Crystal record: Tb2Hf2Co4Ge7 (I4/mmm)

The starting structure is that of Hf4Ni4Si7 (I4/mmm), with the Hf on one of its sites replaced by Tb, Ni replaced by Co, and Si replaced by Ge.

VASP relaxed the atoms and the lattice in PBE, with PBE PAW potentials (Co, Ge_d, Tb_3, Hf_pv), a 520 eV cutoff, Gaussian smearing of 0.1 eV and 5×5×5 k-points along the computed cell's own vectors. The spins are collinear and spin–orbit coupling is left out, so no moment has an orbital part. An atom's moment is the part within a sphere round it, so the atoms' moments needn't add up to the cell's.

Computing times, on virtual CPUs of a shared Intel Xeon server
Method | k-points | Work | Runs | Total CPU time
PBE (VASP) | 5×5×5 | 1 cell of 30 atoms, relaxed | 4 | 15 h
A total includes any relaxation, mostly from another method's geometry, and further runs for band edges, spin states, other properties or references, whose cells and meshes can differ.

The 4f electrons of Tb are frozen in the core, as in Tb³⁺, so no computed moment includes theirs. By Hund's rules the free ion has 9 μB, from spin and orbit together, and a crystal's field can lower that. The PBE formation energy is against the pure elements, each relaxed by the same method, and has no fitted corrections. In a test on known compounds, such values lay typically 0.05 eV per atom from measured enthalpies, and over 0.18 in one case of ten. It doesn't show whether the crystal is stable against other compounds.

The crystal is tetragonal, I4/mmm (No. 139), with a = 13.469 Å, c = 5.311 Å. These and the sites are of the conventional cell, and the computed one has 30 atoms.

Element | Site | Position | Spin moment in PBE, without the 4f electrons of Tb (μB)
Co | 16k | 0.1475, 0.3525, 1/4 | 0.00
Ge | 8j | 0.0917, 1/2, 0 | 0.00
Ge | 4e | 0, 0, 0.2379 | 0.00
Ge | 8h | 0.2904, 0.2904, 0 | 0.00
Ge | 8i | 0, 0.2934, 0 | 0.00
Tb | 8j | 0, 0.1967, 1/2 | 0.00
Hf | 8h | 0.1423, 0.1423, 0 | 0.00

Property | Method and value
Net spin moment of the 30-atom cell, without the 4f electrons of Tb | PBE gives 0.00 μB
Formation energy | PBE gives −0.549 eV/atom
Volume | PBE gives 16.06 Å³ per atom

In PBE the state given has no atom with a moment of 0.1 μB or more, and no gap or one of under 0.1 eV. Its spins started with sizes of 2.5 μB on Co. The crystal was first relaxed from a start with parallel spins, and two other patterns of signs were then tried at that geometry. Both ended with much the same moments as the first. An order that wasn't tried may lie lower. The relaxation kept the symmetry of the atoms and their starting spins. Any distortions of under 0.02 Å were then averaged out.